Relaxed structures: Fe3CoB2

Films of Fe3CoB2 with (110) faces were cut to different thicknesses. Each has the bulk's composition, and bare surfaces. Indices refer to the conventional cell of the ordered crystal (Fmm2). On the tetragonal axes of the simpler crystal in which Fe and Co aren't told apart, (110) is of the type {112}. The in-plane lattice was held at the bulk's, and all atoms relaxed.

Fe3CoB2 (Fmm2), spin-polarized, relaxed in LDA:
{"group": "Fmm2", "cell": {"a": 4.088, "b": 6.92, "c": 7.001}, "sites": [["B", "8b", 0.25, 0.25, 0.2493], ["Co", "4a", 0, 0, 0.6649], ["Fe", "4a", 0, 0, 0.337], ["Fe", "8c", 0, 0.1635, 0.9998]]}

The (110) surface of Fe3CoB2 (Fmm2), 3.5 Å film, spin-polarized, relaxed in LDA:
12
Lattice="7.0012 0 0 0 4.0185 0 0 0 15.9112" pbc="T T F"
Fe 3.486 2.042 6.732
Fe 5.805 1.073 7.01
Co 1.243 1.071 7.066
B 1.842 3.11 7.166
B 5.133 3.092 7.197
Fe 3.494 0.096 7.959
Fe 6.994 3.023 7.952
B 1.633 0.027 8.715
B 5.343 0.009 8.745
Co 4.744 2.049 8.845
Fe 2.305 2.047 8.901
Fe 6.986 1.077 9.179

The (110) surface of Fe3CoB2 (Fmm2), 5.3 Å film, spin-polarized, relaxed in LDA:
18
Lattice="7.0012 0 0 0 4.0185 0 0 0 17.6711" pbc="T T F"
Fe 3.481 2.069 6.568
Co 1.202 1.042 7.142
Fe 5.851 1.055 7.106
B 5.192 3.087 7.146
B 1.784 3.108 7.156
Fe 3.509 0.112 7.662
Fe 6.987 3.037 8.113
B 1.728 0.07 8.836
B 5.267 0.07 8.836
Fe 2.349 2.08 8.836
Co 4.655 2.08 8.836
Fe 6.987 1.122 9.558
Fe 3.509 0.029 10.009
B 1.784 1.051 10.516
B 5.192 1.073 10.525
Co 1.202 3.117 10.529
Fe 5.851 3.104 10.566
Fe 3.481 2.09 11.103

The (110) surface of Fe3CoB2 (Fmm2), 7.0 Å film, spin-polarized, relaxed in LDA:
24
Lattice="7.0012 0 0 0 4.0185 0 0 0 19.431" pbc="T T F"
Fe 3.484 2.047 6.584
Co 1.216 1.053 7.14
Fe 5.839 1.071 7.085
B 1.797 3.087 7.162
B 5.178 3.076 7.159
Fe 3.505 0.094 7.671
Fe 6.984 3.041 8.072
B 1.744 0.049 8.804
B 5.247 0.047 8.816
Co 4.649 2.046 8.875
Fe 2.366 2.064 8.889
Fe 6.998 1.107 9.376
Fe 3.498 0.074 10.055
Fe 5.867 3.135 10.542
B 1.746 1.134 10.615
B 5.245 1.132 10.627
Co 1.149 3.153 10.556
Fe 3.484 2.158 11.359
Fe 0.005 1.086 11.76
Fe 2.338 0.11 12.346
Co 4.716 0.127 12.291
B 1.677 2.123 12.272
B 5.298 2.113 12.269
Fe 6.985 3.152 12.847

The (110) surface of Fe3CoB2 (Fmm2), 8.8 Å film, spin-polarized, relaxed in LDA:
30
Lattice="7.0012 0 0 0 4.0185 0 0 0 21.1909" pbc="T T F"
Fe 3.488 2.055 6.585
Co 1.215 1.049 7.142
Fe 5.843 1.063 7.095
B 1.793 3.096 7.155
B 5.184 3.078 7.159
Fe 3.507 0.101 7.664
Fe 6.985 3.041 8.078
B 1.733 0.047 8.818
B 5.257 0.048 8.835
Fe 2.354 2.074 8.872
Co 4.655 2.064 8.872
Fe 7 1.098 9.38
Fe 3.492 0.076 10.009
B 1.722 1.11 10.595
B 5.265 1.11 10.595
Co 1.142 3.119 10.595
Fe 5.878 3.119 10.595
Fe 3.492 2.145 11.182
Fe 7 1.122 11.811
Fe 2.354 0.146 12.319
Co 4.655 0.157 12.319
B 1.733 2.173 12.373
B 5.257 2.172 12.356
Fe 6.985 3.198 13.112
Fe 3.507 2.119 13.527
Co 1.215 1.171 14.049
B 1.793 3.143 14.036
B 5.184 3.161 14.032
Fe 5.843 1.157 14.096
Fe 3.488 0.166 14.606
